Relaxed structures: Na5InS4

Films of Na5InS4 were cut with (001) or (100) faces. Each has the bulk's composition, and bare surfaces. The in-plane lattice was held at the bulk's, and all atoms relaxed.

Na5InS4 (P21/m), relaxed in HSE06:
{"group": "P2_1/m", "cell": {"a": 6.837, "b": 8.76, "c": 7.848, "beta": 91.32}, "sites": [["In", "2e", 0.3622, 0.25, 0.8225], ["Na", "2a", 0, 0, 0], ["Na", "2e", 0.0266, 0.75, 0.4655], ["Na", "2e", 0.3311, 0.75, 0.8395], ["Na", "4f", 0.3447, 0.0215, 0.3347], ["S", "2e", 0.2427, 0.25, 0.1168], ["S", "2e", 0.2746, 0.75, 0.1786], ["S", "4f", 0.2353, 0.0195, 0.6709]]}

Na5InS4 (P21/m), relaxed in r2SCAN+D3(BJ):
{"group": "P2_1/m", "cell": {"a": 6.638, "b": 8.733, "c": 7.743, "beta": 90.78}, "sites": [["In", "2e", 0.3591, 0.25, 0.8248], ["Na", "2a", 0, 0, 0], ["Na", "2e", 0.0246, 0.75, 0.4807], ["Na", "2e", 0.3294, 0.75, 0.8381], ["Na", "4f", 0.3415, 0.0189, 0.3354], ["S", "2e", 0.2364, 0.25, 0.1247], ["S", "2e", 0.2674, 0.75, 0.1786], ["S", "4f", 0.2302, 0.0181, 0.6723]]}

The (001) surface of Na5InS4 (P21/m), 15.6 Å film, relaxed in HSE06:
40
Lattice="6.8421 0 0 0 8.7684 0 0 0 28.1901" pbc="T T F"
Na 6.703 2.192 6.822
S 1.464 0.219 7.64
S 1.464 4.165 7.64
Na 4.115 4.651 7.847
Na 4.115 8.501 7.847
S 4.787 2.192 8.79
Na 1.202 6.576 8.768
In 2.279 2.192 8.859
S 5.23 6.576 9.286
Na 6.661 0.111 10.279
Na 6.661 4.273 10.279
S 1.488 2.192 11.208
Na 4.332 2.192 11.486
S 1.7 6.576 11.514
In 4.165 6.576 11.503
S 5.01 4.562 12.733
S 5.01 8.591 12.733
Na 2.152 0.137 12.824
Na 2.152 4.247 12.824
Na 6.748 6.576 13.81
Na 6.471 2.192 14.38
Na 4.225 4.521 15.366
Na 4.225 8.631 15.366
S 1.367 0.178 15.457
S 1.367 4.206 15.457
In 2.212 2.192 16.687
S 4.677 2.192 16.676
Na 2.045 6.576 16.704
S 4.889 6.576 16.982
Na 6.558 4.495 17.911
Na 6.558 8.657 17.911
S 1.147 2.192 18.904
In 4.098 6.576 19.331
Na 5.175 2.192 19.422
S 1.59 6.576 19.4
Na 2.262 0.267 20.343
Na 2.262 4.117 20.343
S 4.914 4.603 20.55
S 4.914 8.549 20.55
Na 6.516 6.576 21.368

The (001) surface of Na5InS4 (P21/m), 15.6 Å film, relaxed in PBEsol:
40
Lattice="6.7172 0 0 0 8.7536 0 0 0 28.1901" pbc="T T F"
Na 6.587 2.188 6.785
S 1.426 0.213 7.641
S 1.426 4.163 7.641
Na 4.08 4.629 7.839
Na 4.08 8.502 7.839
S 4.739 2.188 8.805
Na 1.259 6.565 8.79
In 2.231 2.188 8.872
S 5.142 6.565 9.287
Na 6.547 0.097 10.275
Na 6.547 4.28 10.275
S 1.439 2.188 11.222
Na 4.274 2.188 11.487
S 1.633 6.565 11.524
In 4.098 6.565 11.514
S 4.948 4.549 12.739
S 4.948 8.581 12.739
Na 2.099 0.133 12.827
Na 2.099 4.244 12.827
Na 6.63 6.565 13.865
Na 6.348 2.188 14.325
Na 4.162 4.51 15.363
Na 4.162 8.621 15.363
S 1.313 0.172 15.451
S 1.313 4.205 15.451
In 2.163 2.188 16.677
S 4.627 2.188 16.666
Na 1.987 6.565 16.703
S 4.821 6.565 16.968
Na 6.431 4.474 17.915
Na 6.431 8.657 17.915
S 1.118 2.188 18.903
In 4.029 6.565 19.318
Na 5.002 2.188 19.4
S 1.522 6.565 19.385
Na 2.181 0.252 20.351
Na 2.181 4.125 20.351
S 4.835 4.59 20.549
S 4.835 8.54 20.549
Na 6.391 6.565 21.405

The (001) surface of Na5InS4 (P21/m), 15.6 Å film, relaxed in r2SCAN:
40
Lattice="6.7623 0 0 0 8.7687 0 0 0 28.1901" pbc="T T F"
Na 6.632 2.192 6.79
S 1.441 0.212 7.638
S 1.441 4.172 7.638
Na 4.101 4.64 7.822
Na 4.101 8.513 7.822
S 4.76 2.192 8.799
Na 1.234 6.577 8.783
In 2.248 2.192 8.867
S 5.166 6.577 9.278
Na 6.584 0.098 10.276
Na 6.584 4.286 10.276
S 1.455 2.192 11.222
Na 4.293 2.192 11.486
S 1.651 6.577 11.523
In 4.12 6.577 11.508
S 4.966 4.554 12.738
S 4.966 8.599 12.738
Na 2.117 0.132 12.825
Na 2.117 4.252 12.825
Na 6.674 6.577 13.87
Na 6.391 2.192 14.32
Na 4.185 4.517 15.365
Na 4.185 8.636 15.365
S 1.336 0.17 15.452
S 1.336 4.215 15.452
In 2.182 2.192 16.682
S 4.652 2.192 16.667
Na 2.009 6.577 16.704
S 4.847 6.577 16.968
Na 6.481 4.483 17.914
Na 6.481 8.67 17.914
S 1.136 2.192 18.912
In 4.055 6.577 19.323
Na 5.069 2.192 19.407
S 1.542 6.577 19.391
Na 2.202 0.255 20.368
Na 2.202 4.129 20.368
S 4.862 4.597 20.552
S 4.862 8.557 20.552
Na 6.433 6.577 21.4

The (001) surface of Na5InS4 (P21/m), 15.6 Å film, relaxed in r2SCAN+D3(BJ):
40
Lattice="6.6381 0 0 0 8.7173 0 0 0 28.1901" pbc="T T F"
Na 6.523 2.179 6.764
S 1.422 0.2 7.636
S 1.422 4.159 7.636
Na 4.084 4.604 7.802
Na 4.084 8.472 7.802
S 4.713 2.179 8.823
Na 1.287 6.538 8.821
In 2.211 2.179 8.878
S 5.066 6.538 9.292
Na 6.47 0.082 10.29
Na 6.47 4.277 10.29
S 1.42 2.179 11.23
Na 4.237 2.179 11.492
S 1.592 6.538 11.548
In 4.053 6.538 11.529
Na 2.064 0.136 12.834
Na 2.064 4.223 12.834
S 4.896 4.519 12.751
S 4.896 8.557 12.751
Na 6.564 6.538 13.921
Na 6.261 2.179 14.269
S 1.291 0.16 15.439
S 1.291 4.199 15.439
Na 4.123 4.494 15.356
Na 4.123 8.582 15.356
S 4.595 2.179 16.642
In 2.134 2.179 16.661
Na 1.95 6.538 16.698
S 4.767 6.538 16.96
Na 6.356 4.44 17.9
Na 6.356 8.636 17.9
S 1.121 2.179 18.898
In 3.976 6.538 19.312
Na 4.9 2.179 19.369
S 1.474 6.538 19.368
Na 2.103 0.245 20.388
Na 2.103 4.114 20.388
S 4.765 4.558 20.554
S 4.765 8.518 20.554
Na 6.302 6.538 21.426

The (100) surface of Na5InS4 (P21/m), 13.4 Å film, relaxed in HSE06:
40
Lattice="8.7684 0 0 0 7.8395 0 0 0 24.5571" pbc="T T F"
Na 4.499 5.127 6.405
Na 8.654 5.127 6.405
Na 2.192 1.109 6.498
S 2.192 6.308 6.942
S 4.526 2.474 7.348
S 8.626 2.474 7.348
S 6.576 6.626 7.537
In 6.576 1.217 7.613
Na 2.192 4.164 8.679
Na 0.405 7.346 8.836
Na 3.98 7.346 8.836
Na 6.576 4.025 9.096
S 6.576 1.377 10.497
S 0.181 5.084 10.618
S 4.204 5.084 10.618
S 2.192 0.632 10.709
Na 6.576 6.536 11.012
Na 0.237 2.421 11.084
Na 4.147 2.421 11.084
In 2.192 6.17 11.536
In 6.576 1.276 13.021
Na 2.192 0.91 13.545
Na 4.621 5.024 13.473
Na 8.531 5.024 13.473
S 6.576 6.814 13.848
S 4.565 2.361 13.939
S 8.588 2.361 13.939
S 2.192 6.068 14.06
Na 2.192 3.42 15.461
Na 4.789 0.1 15.721
Na 8.364 0.1 15.721
Na 6.576 3.281 15.879
In 2.192 6.229 16.944
S 2.192 0.819 17.02
S 0.142 4.971 17.209
S 4.242 4.971 17.209
S 6.576 1.137 17.615
Na 6.576 6.337 18.059
Na 0.115 2.318 18.152
Na 4.269 2.318 18.152

The (100) surface of Na5InS4 (P21/m), 13.4 Å film, relaxed in PBEsol:
40
Lattice="8.7536 0 0 0 7.8118 0 0 0 24.5571" pbc="T T F"
Na 2.188 1.104 6.548
Na 4.496 5.097 6.462
Na 8.635 5.097 6.462
S 2.188 6.276 6.985
S 4.507 2.461 7.429
S 8.623 2.461 7.429
S 6.565 6.581 7.61
In 6.565 1.204 7.713
Na 2.188 4.129 8.716
Na 0.401 7.329 8.86
Na 3.976 7.329 8.86
Na 6.565 4.02 9.123
S 6.565 1.379 10.498
S 0.173 5.067 10.624
S 4.204 5.067 10.624
S 2.188 0.641 10.709
Na 6.565 6.519 11.017
Na 0.234 2.414 11.088
Na 4.143 2.414 11.088
In 2.188 6.151 11.528
In 6.565 1.269 13.029
Na 2.188 0.9 13.54
Na 4.611 5.005 13.469
Na 8.52 5.005 13.469
S 6.565 6.778 13.849
S 4.55 2.352 13.933
S 8.58 2.352 13.933
S 2.188 6.04 14.059
Na 2.188 3.4 15.434
Na 4.777 0.091 15.697
Na 8.353 0.091 15.697
Na 6.565 3.291 15.841
In 2.188 6.215 16.844
S 2.188 0.839 16.947
S 0.131 4.958 17.128
S 4.246 4.958 17.128
S 6.565 1.143 17.572
Na 6.565 6.316 18.009
Na 0.119 2.322 18.095
Na 4.258 2.322 18.095

The (100) surface of Na5InS4 (P21/m), 13.4 Å film, relaxed in r2SCAN:
40
Lattice="8.7687 0 0 0 7.8251 0 0 0 24.5571" pbc="T T F"
Na 4.501 5.101 6.428
Na 8.652 5.101 6.428
Na 2.192 1.098 6.504
S 2.192 6.282 6.97
S 4.514 2.457 7.394
S 8.639 2.457 7.394
S 6.577 6.592 7.574
In 6.577 1.205 7.684
Na 2.192 4.113 8.689
Na 0.4 7.34 8.841
Na 3.984 7.34 8.841
Na 6.577 4.03 9.108
S 6.577 1.37 10.498
S 0.172 5.075 10.622
S 4.212 5.075 10.622
S 2.192 0.645 10.705
Na 6.577 6.519 11.019
Na 0.231 2.417 11.087
Na 4.153 2.417 11.087
In 2.192 6.162 11.523
In 6.577 1.27 13.034
Na 2.192 0.913 13.539
Na 4.616 5.014 13.47
Na 8.538 5.014 13.47
S 4.557 2.357 13.936
S 8.596 2.357 13.936
S 6.577 6.787 13.852
S 2.192 6.061 14.059
Na 2.192 3.401 15.449
Na 4.784 0.092 15.716
Na 8.369 0.092 15.716
Na 6.577 3.319 15.868
In 2.192 6.227 16.873
S 2.192 0.84 16.983
S 0.13 4.974 17.163
S 4.255 4.974 17.163
S 6.577 1.15 17.587
Na 0.117 2.331 18.129
Na 4.267 2.331 18.129
Na 6.577 6.333 18.053

The (100) surface of Na5InS4 (P21/m), 13.4 Å film, relaxed in r2SCAN+D3(BJ):
40
Lattice="8.7173 0 0 0 7.7593 0 0 0 24.5571" pbc="T T F"
Na 2.179 1.086 6.531
Na 4.476 5.046 6.462
Na 8.6 5.046 6.462
S 2.179 6.22 7.007
S 4.475 2.431 7.439
S 8.601 2.431 7.439
S 6.538 6.514 7.608
In 6.538 1.187 7.723
Na 2.179 4.048 8.719
Na 0.395 7.285 8.861
Na 3.964 7.285 8.861
Na 6.538 4.003 9.136
S 6.538 1.355 10.508
S 0.163 5.031 10.628
S 4.196 5.031 10.628
S 2.179 0.656 10.705
Na 6.538 6.458 11.031
Na 0.227 2.399 11.1
Na 4.131 2.399 11.1
In 2.179 6.114 11.521
In 6.538 1.256 13.036
Na 2.179 0.912 13.526
Na 4.586 4.97 13.457
Na 8.49 4.97 13.457
S 4.522 2.338 13.929
S 8.554 2.338 13.929
S 6.538 6.714 13.852
S 2.179 6.014 14.049
Na 2.179 3.367 15.421
Na 4.753 0.084 15.696
Na 8.323 0.084 15.696
Na 6.538 3.321 15.838
In 2.179 6.182 16.834
S 2.179 0.855 16.949
S 0.116 4.938 17.118
S 4.242 4.938 17.118
S 6.538 1.149 17.55
Na 6.538 6.283 18.026
Na 0.118 2.324 18.095
Na 4.241 2.324 18.095
